Tetragonal Ti4Co4Cu4Ga2AlIn from first principles

Ti4Co4Cu4Ga2AlIn was derived from Ti2Co2Cu2GaAl (P-4m2) by replacing 50% of the Al by In in an ordered pattern.

Structure relaxed by r2SCAN in the program VASP. Relaxed separately: PBEsol (GPAW), the machine-learned potential PET-OMat-S and SOGGA (VASP).

Computing times, on virtual CPUs of a shared Intel Xeon server
Method | k-points | One run
r2SCAN (VASP) | 6×6×6 | not given
r2SCAN (GPAW) | 6×6×6 | 8.3 min on 8 CPUs
PBEsol (GPAW) | 6×6×6 | 3.8 min on 8 CPUs
SOGGA (VASP) | 6×6×6 | not given
PET-OMat-S | n/a | under 1 s on 1 CPU
One run is the wall time to compute the 16-atom cell from scratch, at fixed geometry with those k-points, plus any analysis of its bands, orbitals and charges, which differs between methods.

The properties listed below are for a state with no moment on Co. SOGGA is a GGA for solids, which keeps the gradient expansion to second order. The density of states is a broadened average over interpolated bands, and can be 20% or more from the value at the Fermi level itself.

The crystal is tetragonal (I-42m). Its primitive cell in fractional coordinates:
a, b, c = 5.934, 5.934, 7.271 Å; α, β, γ = 114.08°, 114.08°, 90°
In 0.25 0.25 0.5
Al 0.75 0.75 0.5
Ti 0.0042 0.0042 0.0084
Ti 0.4958 0.4958 0.9916
Ti 0.25 0.75 0.5
Ti 0.75 0.25 0.5
Co 0.3857 0.8589 0.2446
Co 0.8589 0.3857 0.2446
Co 0.1143 0.1143 0.7554
Co 0.6411 0.6411 0.7554
Cu 0.6405 0.1159 0.7564
Cu 0.1159 0.6405 0.7564
Cu 0.8595 0.8595 0.2436
Cu 0.3841 0.3841 0.2436
Ga 0 0.5 0
Ga 0.5 0 0

At 0 K, PET-OMat-S finds no imaginary vibration in a supercell of 64 atoms.

Property | r2SCAN | PBEsol | PET-OMat-S | SOGGA
Formation energy (eV/atom) | −0.281 | −0.339 | −0.306 | −0.347
Volume per atom (Å³) | 13.07 | 12.93 | 13.36 | 12.79
Bulk modulus (GPa) | n/a | n/a | 148 | n/a
Density of states within 0.4 eV of E_F (states/eV per atom) | 0.75 | 0.78 | n/a | 0.77

It has no band gap in r2SCAN, and the states at the Fermi level are mainly Co d and Ti d.